Computed properties of SrAuZnGa2 (I-4m2)

The starting structure is a calculated one from the Alexandria database (agm005004322).

We optimised the atoms and lattice with plane-wave r2SCAN in our DFT code, keeping the symmetry. For comparison we relaxed it with the hybrid HSE06 (our DFT code).

Computing times, on virtual CPUs of a shared AMD EPYC server
Method | k-points | One run
r2SCAN (our DFT code) | 8×8×8 | 54 s on 1 CPU
r2SCAN+SOC (our DFT code) | 8×8×8 | 2.4 min on 1 CPU
HSE06 (our DFT code) | 7×7×7 | 67 s on 4 CPUs
One run is the wall time to compute the 5-atom cell from scratch, at fixed geometry with those k-points, plus any analysis of its bands, orbitals and charges, which differs between methods.

The plasma energy is the unscreened one, from the bands' slopes on the Fermi surface, which was sampled on a fine grid of its own, and not on the k-mesh. It is not the plasmon's energy, which is shifted by transitions between bands. Among metals that have been measured, Drude fits to optical data mostly come within 10% of such values for simple and noble metals. They are up to about 40% lower for transition metals and their compounds, and lower still for strongly correlated ones. The mean over directions is a root mean square. Spin-orbit coupling can matter with Au: in tests on metals with 5d elements, it lowered the plasma energy by 5% typically and 17% at most. The product ρλ of resistivity and mean free path follows from the Fermi surface alone, which was sampled on a fine grid of its own, and not on the k-mesh. It assumes one mean free path λ for all electrons, and gives neither ρ nor λ by itself. The smaller it is, the less resistivity a thin film's or wire's surfaces add. As a guide to real films it is rough: among metals that have been measured, fits to resistivity against thickness match it for some, and are larger for most, at times tenfold. The mean over directions is a harmonic one. Spin-orbit coupling can matter with Au: in tests on W and Pt, it raised ρλ by 10 to 25%. HSE06 tends to make a metal's bands too wide and its moments too large, so a GGA is often nearer to measurement.

The crystal is tetragonal (I-4m2). Its primitive cell in extended XYZ format, in Å:
5
Lattice="0 -4.4225 0 -4.4225 0 0 2.2113 -2.2113 -5.3148" pbc="T T T"
Zn -2.211 -4.423 -2.657
Ga -2.211 -2.211 -1.289
Ga 0 -4.423 -4.025
Sr 0 0 0
Au 0 -2.211 -2.657

Property | r2SCAN | HSE06
Formation energy (eV/atom) | −0.513 | −0.467
Volume per atom (Å³) | 20.79 | 21.17
Drude plasma energy (mean over directions), in eV | 5.95 | n/a
Resistivity times mean free path, ρλ (mean over directions), in 10⁻¹⁶ Ω m² | 12.1 | n/a

It has no band gap in r2SCAN. It has none in HSE06 either. GAM in the program VASP disagrees on the formation energy, giving −0.198 eV/atom.

At 0 K, HSE06 finds no imaginary vibration at the zone centre.